Relaxed structures: Ag5HgSn2

The amount of Pb in Ag5HgSn2 was varied, by putting it in place of one Ag atom (site 5 of 5) in cells of 32, 16 and 8 atoms. In each cell the atoms and the lattice relaxed.

Ag5HgSn2 (Pm), relaxed in BLYP (VASP) (doubtful: it relaxed to a cell whose proportions differ from the given one's by over 8%):
{"group": "Pm", "cell": {"a": 6.079, "b": 4.89, "c": 6.196, "beta": 91.37}, "sites": [["Ag", "1a", 0.1705, 0, 0.7559], ["Ag", "1a", 0.7278, 0, 0.5068], ["Ag", "1b", 0.2796, 0.5, 0.0142], ["Ag", "1b", 0.7848, 0.5, 0.2223], ["Ag", "1b", 0.87, 0.5, 0.7423], ["Hg", "1a", 0.1404, 0, 0.2607], ["Sn", "1a", 0.6354, 0, 0.974], ["Sn", "1b", 0.3917, 0.5, 0.5239]]}

Pb substituting for Ag (site 5 of 5) in Ag5HgSn2 (Pm), 5% Pb, relaxed in r2SCAN (our DFT code):
32
Lattice="5.7576 -4.7298 5.9338 -5.7576 -4.7298 -5.9338 5.8545 -4.7298 -6.0088" pbc="T T T"
Ag 1.035 -9.466 -10.42
Ag -0.654 -7.095 -7.458
Hg 0.829 -9.736 -7.337
Ag 1.854 -7.095 -6.059
Sn -2.179 -4.982 -5.976
Sn 3.96 -9.415 -5.906
Sn 3.96 -4.774 -5.906
Ag 5.056 -11.825 -4.553
Ag 1.303 -9.453 -4.46
Ag 6.793 -9.454 -4.486
Ag -0.63 -7.095 -4.483
Ag 1.303 -4.737 -4.46
Ag 4.981 -7.095 -4.363
Sn 8.001 -7.095 -3.22
Sn 7.723 -11.825 -3.076
Sn 2.091 -7.095 -3.067
Ag -1.851 -4.757 -3.097
Ag 4.186 -9.481 -3.023
Ag 4.186 -4.708 -3.023
Sn 2.42 -2.365 -2.871
Hg 0.702 -9.453 -1.596
Hg 0.702 -4.737 -1.596
Ag -1.119 -7.095 -1.499
Ag -1.382 -2.365 -1.452
Hg 6.587 -9.183 -1.403
Ag 4.349 -7.095 -1.398
Ag 1.698 -7.095 -0.054
Ag 1.37 -2.365 -0.115
Ag 8.015 -7.095 0.04
Sn 3.578 -4.477 -0.042
Pb 5.14 -7.095 1.449
Ag 3.907 -4.703 2.837

Pb substituting for Ag (site 5 of 5) in Ag5HgSn2 (Pm), 5% Pb, relaxed in PBEsol (our DFT code):
32
Lattice="5.6231 -4.7035 5.8642 -5.6231 -4.7035 -5.8642 5.7157 -4.7035 -5.9364" pbc="T T T"
Ag 1.013 -9.405 -10.3
Ag -0.657 -7.055 -7.391
Hg 0.83 -9.616 -7.273
Ag 1.816 -7.055 -5.971
Sn -2.116 -4.955 -5.912
Sn 3.805 -9.374 -5.842
Sn 3.805 -4.736 -5.842
Ag 4.925 -11.759 -4.502
Ag 1.194 -9.386 -4.392
Ag 6.636 -9.409 -4.436
Ag -0.628 -7.055 -4.408
Ag 1.194 -4.725 -4.392
Ag 4.86 -7.055 -4.328
Sn 7.803 -7.055 -3.172
Sn 7.579 -11.759 -3.039
Ag 4.059 -9.422 -2.995
Sn 2.077 -7.055 -3.02
Ag -1.788 -4.738 -3.04
Ag 4.059 -4.688 -2.995
Sn 2.343 -2.352 -2.876
Hg 0.704 -9.4 -1.545
Ag -1.063 -7.055 -1.464
Hg 0.704 -4.71 -1.545
Hg 6.453 -9.198 -1.409
Ag 4.37 -7.055 -1.408
Ag -1.286 -2.352 -1.402
Ag 1.699 -7.055 -0.06
Ag 1.368 -2.352 -0.108
Ag 7.742 -7.055 0
Sn 3.507 -4.452 -0.048
Pb 4.983 -7.055 1.442
Ag 3.835 -4.669 2.824

Pb substituting for Ag (site 5 of 5) in Ag5HgSn2 (Pm), 10% Pb, relaxed in r2SCAN (our DFT code):
16
Lattice="-5.9309 4.8377 0.0736 5.9309 4.8377 -0.0736 0.0938 4.8377 -5.8781" pbc="T T T"
Ag -0.708 7.257 -4.46
Ag 1.314 4.857 -4.33
Ag 1.314 9.656 -4.33
Pb -0.642 12.094 -4.35
Ag -1.703 4.902 -3.026
Ag -1.703 9.611 -3.026
Sn -3.449 7.257 -2.887
Sn 1.941 7.257 -2.92
Ag -0.832 7.257 -1.516
Ag -1.418 2.419 -1.401
Hg 0.707 4.687 -1.41
Hg 0.707 9.826 -1.41
Sn 3.705 4.844 -0.106
Ag 1.71 2.419 -0.028
Sn -2.226 4.831 -0.033
Ag 1.845 7.257 -0.038

Pb substituting for Ag (site 5 of 5) in Ag5HgSn2 (Pm), 10% Pb, relaxed in PBEsol (our DFT code):
16
Lattice="-5.7586 4.8181 0.0938 5.7586 4.8181 -0.0938 0.1118 4.8181 -5.8226" pbc="T T T"
Ag -0.701 7.227 -4.381
Ag 1.225 4.855 -4.284
Ag 1.225 9.599 -4.284
Pb -0.626 12.045 -4.327
Ag -1.663 4.864 -2.991
Ag -1.663 9.591 -2.991
Sn 1.999 7.227 -2.911
Sn -3.365 7.227 -2.842
Ag -0.794 7.227 -1.51
Ag -1.224 2.409 -1.362
Hg 0.711 4.72 -1.395
Hg 0.711 9.735 -1.395
Ag 1.622 2.409 -0.051
Sn 3.578 4.846 -0.134
Sn -2.18 4.79 -0.04
Ag 1.815 7.227 -0.039

Pb substituting for Ag (site 5 of 5) in Ag5HgSn2 (Pm), 20% Pb, relaxed in r2SCAN (our DFT code):
8
Lattice="0 -4.529 0 -6.6855 0 0.2445 0.2737 0 -5.9037" pbc="T T T"
Pb -0.366 -2.264 -4.273
Ag -4.764 0 -4.208
Ag -2.031 0 -2.964
Sn -3.916 -2.264 -2.712
Ag -1.313 -2.264 -1.28
Hg -6.073 0 -1.309
Ag -4.813 -2.264 -0.019
Sn -2.645 0 0.032

Pb substituting for Ag (site 5 of 5) in Ag5HgSn2 (Pm), 20% Pb, relaxed in PBEsol (our DFT code):
8
Lattice="0 -4.4923 0 -6.5839 0 0.2443 0.2729 0 -5.8049" pbc="T T T"
Pb -0.353 -2.246 -4.195
Ag -4.743 0 -4.106
Ag -1.981 0 -2.926
Sn -3.821 -2.246 -2.66
Ag -1.24 -2.246 -1.261
Hg -5.96 0 -1.293
Ag -4.759 -2.246 0.001
Sn -2.659 0 0.002

Pb substituting for Ag (site 5 of 5) in Ag5HgSn2 (Pm), 20% Pb, relaxed in BLYP (VASP) (doubtful: it relaxed to a cell whose proportions differ from the given one's by over 8%):
8
Lattice="0 -4.4437 0 -7.4268 0 0.2716 0.315 0 -6.2587" pbc="T T T"
Pb -0.277 -2.222 -4.587
Ag -5.223 0 -4.434
Ag -2.173 0 -3.241
Sn -4.213 -2.222 -2.81
Ag -1.587 -2.222 -1.299
Hg -6.931 0 -1.319
Ag -5.327 -2.222 -0.096
Sn -3.032 0 0.097
